Relaxed structures: Hf2ZrCN2

Biaxial strain was applied to Hf2ZrCN2 in the (001) plane. Positive strain is tensile. Indices refer to the conventional cell of the ordered crystal (Imm2). The atoms and the rest of the lattice relaxed, so that the only stress is the imposed one.

Hf2ZrCN2 (Imm2), -1% biaxial strain in the (001) plane, relaxed in LDA (VASP):
{"group": "Imm2", "cell": {"a": 3.17, "b": 4.474, "c": 9.681}, "sites": [["C", "2b", 0, 0.5, 0.0032], ["Hf", "2a", 0, 0, 0.0001], ["Hf", "2a", 0, 0, 0.6647], ["N", "2b", 0, 0.5, 0.3344], ["N", "2b", 0, 0.5, 0.6622], ["Zr", "2a", 0, 0, 0.3353]]}

Hf2ZrCN2 (Imm2), +1% biaxial strain in the (001) plane, relaxed in LDA (VASP):
{"group": "Imm2", "cell": {"a": 3.234, "b": 4.565, "c": 9.56}, "sites": [["C", "2b", 0, 0.5, 0.0031], ["Hf", "2a", 0, 0, 0.0001], ["Hf", "2a", 0, 0, 0.6651], ["N", "2b", 0, 0.5, 0.3348], ["N", "2b", 0, 0.5, 0.662], ["Zr", "2a", 0, 0, 0.3349]]}

Hf2ZrCN2 (Imm2), +2% biaxial strain in the (001) plane, relaxed in LDA (VASP):
{"group": "Imm2", "cell": {"a": 3.266, "b": 4.61, "c": 9.506}, "sites": [["C", "2b", 0, 0.5, 0.0031], ["Hf", "2a", 0, 0, 0.0001], ["Hf", "2a", 0, 0, 0.6652], ["N", "2b", 0, 0.5, 0.3349], ["N", "2b", 0, 0.5, 0.6619], ["Zr", "2a", 0, 0, 0.3348]]}

Hf2ZrCN2 (Imm2), +2% biaxial strain in the (001) plane, other dimensions held, relaxed in LDA (VASP):
{"group": "Imm2", "cell": {"a": 3.266, "b": 4.61, "c": 9.618}, "sites": [["C", "2b", 0, 0.5, 0.0032], ["Hf", "2a", 0, 0, 0.0002], ["Hf", "2a", 0, 0, 0.6647], ["N", "2b", 0, 0.5, 0.3349], ["N", "2b", 0, 0.5, 0.6618], ["Zr", "2a", 0, 0, 0.3352]]}
